Relaxed structures: Ba2Ga3Al

One point defect at a time was put into Ba2Ga3Al: Ba vacancy (next to 2 Al and 10 Ga); Ba interstitial. The perfect cell has 24 atoms. Its lattice was held, and the atoms relaxed.

A neutral Ba vacancy (next to 2 Al and 10 Ga) in Ba2Ga3Al (Fmmm), 24-atom cell, relaxed in r2SCAN:
{"group": "Amm2", "cell": {"a": 8.884, "b": 15.378, "c": 10.342}, "sites": [["Al", "4d", 0, 0.1663, 0.5031], ["Al", "4e", 0.5, 0.1646, 0.9972], ["Ba", "2a", 0, 0, 0.247], ["Ba", "2a", 0, 0, 0.7519], ["Ba", "2b", 0.5, 0, 0.7466], ["Ba", "8f", 0.2532, 0.2424, 0.2505], ["Ga", "4d", 0, 0.1656, 0.9967], ["Ga", "4e", 0.5, 0.1663, 0.5051], ["Ga", "8f", 0.2477, 0.0826, 0.9938], ["Ga", "8f", 0.2527, 0.0827, 0.5051]]}

A neutral Ba vacancy (next to 2 Al and 10 Ga) in Ba2Ga3Al (Fmmm), 24-atom cell, relaxed in PBEsol:
{"group": "Amm2", "cell": {"a": 8.812, "b": 15.251, "c": 10.107}, "sites": [["Al", "4d", 0, 0.1663, 0.5027], ["Al", "4e", 0.5, 0.1648, 0.9969], ["Ba", "2a", 0, 0, 0.2475], ["Ba", "2a", 0, 0, 0.7509], ["Ba", "2b", 0.5, 0, 0.7478], ["Ba", "8f", 0.2523, 0.2434, 0.2504], ["Ga", "4d", 0, 0.1657, 0.9969], ["Ga", "4e", 0.5, 0.1662, 0.5056], ["Ga", "8f", 0.2473, 0.0826, 0.9932], ["Ga", "8f", 0.253, 0.0827, 0.5056]]}

A neutral Ba interstitial in Ba2Ga3Al (Fmmm), 24-atom cell, relaxed in r2SCAN:
25
Lattice="-8.8839 0 0 0 -5.1711 -7.6891 0 -5.1711 7.6891" pbc="T T T"
Ga -6.716 -5.271 -6.469
Ga -2.23 -4.991 -6.398
Al -4.426 -5.26 -5.17
Ga -8.845 -4.673 -5.034
Ba -2.361 -2.635 -3.832
Ba -2.545 -7.791 -3.507
Al -0.032 -5.593 -2.69
Ga -4.451 -5.135 -2.528
Ba -8.517 -2.522 -1.598
Ga -6.646 -5.311 -1.323
Ga -2.167 -5.083 -1.216
Ba 0 -7.773 0
Ba -4.442 -7.713 0
Ba -4.442 -2.647 0
Ga -6.717 -5.083 1.216
Ga -2.238 -5.311 1.323
Ba -0.367 -2.522 1.598
Ga -4.433 -5.135 2.528
Al -8.852 -5.593 2.69
Ba -6.339 -7.791 3.507
Ba -6.523 -2.635 3.832
Ga -0.039 -4.673 5.034
Al -4.457 -5.26 5.17
Ga -6.654 -4.991 6.398
Ga -2.168 -5.271 6.469

A neutral Ba interstitial in Ba2Ga3Al (Fmmm), 24-atom cell, relaxed in PBEsol:
25
Lattice="-8.8118 0 0 0 -5.0537 -7.6255 0 -5.0537 7.6255" pbc="T T T"
Ga -6.653 -5.059 -6.378
Ga -2.169 -4.999 -6.364
Al -4.403 -5.104 -5.134
Ga -8.803 -4.468 -4.972
Ba -6.372 -7.621 -3.72
Ba -2.475 -7.619 -3.66
Al -0.008 -5.564 -2.69
Ga -4.406 -5.06 -2.498
Ba -8.751 -2.474 -1.65
Ga -6.629 -5.087 -1.276
Ga -2.17 -5.037 -1.256
Ba 0 -7.586 0
Ba -4.406 -7.55 0
Ba -4.406 -2.578 0
Ga -2.183 -5.087 1.276
Ga -6.642 -5.037 1.256
Ba -0.06 -2.474 1.65
Ga -4.405 -5.06 2.498
Al -8.804 -5.564 2.69
Ba -6.337 -7.619 3.66
Ba -2.44 -7.621 3.72
Ga -0.009 -4.468 4.972
Al -4.409 -5.104 5.134
Ga -2.159 -5.059 6.378
Ga -6.643 -4.999 6.364
